Relaxed structures: Cr2WHfN4

In Cr2WHfN4, every Cr atom was replaced by Al or V. Each began in the structure of Cr2WHfN4, and the atoms and the lattice relaxed within its symmetry.

Al2WHfN4 (P3m1), unstable to distortion according to a learned potential, relaxed in r2SCAN (VASP):
{"group": "P3m1", "cell": {"a": 2.888, "c": 21.737}, "sites": [["Al", "1a", 0, 0, 0.1289], ["Al", "1a", 0, 0, 0.3806], ["Al", "1a", 0, 0, 0.496], ["Al", "1a", 0, 0, 0.7421], ["Hf", "1a", 0, 0, 0.002], ["Hf", "1a", 0, 0, 0.2555], ["N", "1b", "1/3", "2/3", 0.0725], ["N", "1b", "1/3", "2/3", 0.1877], ["N", "1b", "1/3", "2/3", 0.5544], ["N", "1b", "1/3", "2/3", 0.6929], ["N", "1c", "2/3", "1/3", 0.3286], ["N", "1c", "2/3", "1/3", 0.4468], ["N", "1c", "2/3", "1/3", 0.8005], ["N", "1c", "2/3", "1/3", 0.9266], ["W", "1a", 0, 0, 0.6192], ["W", "1a", 0, 0, 0.8658]]}

Al2WHfN4 (P3m1), held on the lattice of Cr2WHfN4, relaxed in PBEsol (VASP):
{"group": "P3m1", "cell": {"a": 2.811, "c": 21.852}, "sites": [["Al", "1a", 0, 0, 0.1296], ["Al", "1a", 0, 0, 0.3802], ["Al", "1a", 0, 0, 0.4952], ["Al", "1a", 0, 0, 0.7427], ["Hf", "1a", 0, 0, 0.0032], ["Hf", "1a", 0, 0, 0.2556], ["N", "1b", "1/3", "2/3", 0.0725], ["N", "1b", "1/3", "2/3", 0.1872], ["N", "1b", "1/3", "2/3", 0.5546], ["N", "1b", "1/3", "2/3", 0.6913], ["N", "1c", "2/3", "1/3", 0.3285], ["N", "1c", "2/3", "1/3", 0.446], ["N", "1c", "2/3", "1/3", 0.8004], ["N", "1c", "2/3", "1/3", 0.9273], ["W", "1a", 0, 0, 0.6195], ["W", "1a", 0, 0, 0.8663]]}

Al2WHfN4 (P3m1), held on the lattice of Cr2WHfN4, relaxed in r2SCAN (VASP):
{"group": "P3m1", "cell": {"a": 2.833, "c": 21.907}, "sites": [["Al", "1a", 0, 0, 0.1296], ["Al", "1a", 0, 0, 0.3806], ["Al", "1a", 0, 0, 0.4953], ["Al", "1a", 0, 0, 0.742], ["Hf", "1a", 0, 0, 0.003], ["Hf", "1a", 0, 0, 0.2558], ["N", "1b", "1/3", "2/3", 0.0734], ["N", "1b", "1/3", "2/3", 0.1875], ["N", "1b", "1/3", "2/3", 0.5538], ["N", "1b", "1/3", "2/3", 0.6923], ["N", "1c", "2/3", "1/3", 0.3292], ["N", "1c", "2/3", "1/3", 0.4461], ["N", "1c", "2/3", "1/3", 0.8], ["N", "1c", "2/3", "1/3", 0.9264], ["W", "1a", 0, 0, 0.6191], ["W", "1a", 0, 0, 0.8656]]}
